Zn4Hg4SeSTe6 (Cm)

This crystal was built from Cd2Hg2STe3 (R3m; itself made from CdTe by substitution) by replacing Cd by Zn, then replacing 50% of the S by Se in an ordered pattern.

The geometry is from PBEsol (VASP, 450 eV cutoff) under symmetry constraints. Single-point runs followed with the hybrid HSE06 (VASP). Values from the machine-learned potential PET-OMAD-S and r2SCAN (VASP) follow a separate relaxation.

Computing times, on virtual CPUs of a shared Intel Xeon server
Method | k-points | One run
PBEsol (VASP) | 6×3×6 | 4.3 min on 6 CPUs
r2SCAN (VASP) | 6×3×6 | 4.3 min on 16 CPUs
HSE06 (VASP) | 3×2×3 | 6.4 min on 16 CPUs
PET-OMAD-S | n/a | under 1 s on 1 CPU
One run is the wall time to compute the 16-atom cell from scratch, at fixed geometry with those k-points, plus any analysis of its bands, orbitals and charges, which differs between methods.

Spin-orbit coupling is left out of the properties listed below, though the crystal holds Hg and Te. The formation energy's elemental references include the S8 molecule.

The crystal is monoclinic (Cm). Its primitive cell in fractional coordinates:
a, b, c = 4.363, 7.549, 14.439 Å; α, β, γ = 94.95°, 98.69°, 90°
Se 0.9099 0.9692 0.8199
S 0.4103 0.4711 0.8206
Zn 0.9953 0.999 0.9906
Zn 0.4916 0.4971 0.9832
Zn 0.2546 0.751 0.5092
Zn 0.7522 0.2502 0.5044
Te 0.282 0.0954 0.5639
Te 0.7829 0.5917 0.5658
Te 0.1623 0.7204 0.3245
Te 0.6602 0.2203 0.3203
Te 0.5233 0.8391 0.0466
Te 0.0223 0.3431 0.0445
Hg 0.3809 0.1364 0.7619
Hg 0.8818 0.6186 0.7635
Hg 0.6207 0.8712 0.2414
Hg 0.1198 0.3758 0.2396

Property | Method and value
Band gap (eV) | PBEsol gives 0.00, HSE06 gives 0.27, r2SCAN gives 0.00
Formation energy (eV/atom) | PBEsol gives −0.284, PET-OMAD-S gives −0.286
Volume per atom (Å³) | PBEsol gives 29.27, PET-OMAD-S gives 29.26, r2SCAN gives 29.97

It has no band gap in PBEsol.

At 0 K, PET-OMAD-S finds a vibration that is very soft or unstable.